Computed properties of TaCuAl2 (I-4m2)

TaCuAl2 was built from TaNiAl2 (I-4m2; itself made from TaAl3 by substitution) by replacing Ni by Cu.

Structure relaxed by PBEsol in the program Quantum ESPRESSO. Relaxed separately: the machine-learned potential MACE-MPA-0.

Computing times, on virtual CPUs of a shared server
Method | k-points | One run
PBEsol (Quantum ESPRESSO) | 12×12×12 | 87 s on 6 CPUs
MACE-MPA-0 | n/a | under 1 s on 1 CPU
One run is the wall time to compute the 4-atom cell from scratch, at fixed geometry with those k-points, plus any analysis of its bands, orbitals and charges, which differs between methods.

The density of states is a broadened average over interpolated bands, and can be 20% or more from the value at the Fermi level itself. The Fermi velocity is from interpolated bands, which at times puts it 10 to 20% too low.

data_TaCuAl2
_symmetry_space_group_name_H-M 'I-4m2'
_symmetry_Int_Tables_number 119
_cell_length_a 3.736
_cell_length_b 3.736
_cell_length_c 8.489
_cell_angle_alpha 90
_cell_angle_beta 90
_cell_angle_gamma 90
loop_
_atom_site_label
_atom_site_fract_x
_atom_site_fract_y
_atom_site_fract_z
Al1 0 0 0.5
Al2 0 0.5 0.25
Cu1 0.5 0 0.25
Ta1 0 0 0

Property | PBEsol | MACE-MPA-0
Formation energy (eV/atom) | −0.100 | −0.151
Volume per atom (Å³) | 14.81 | 15.30
Bulk modulus (GPa) | n/a | 153
Density of states at E_F (states/eV per atom) | 0.73 | n/a
Mean Fermi velocity (10⁵ m/s) | 3.6 | n/a

It has no band gap in PBEsol.

At 0 K, MACE-MPA-0 finds no imaginary vibration in a supercell of 32 atoms.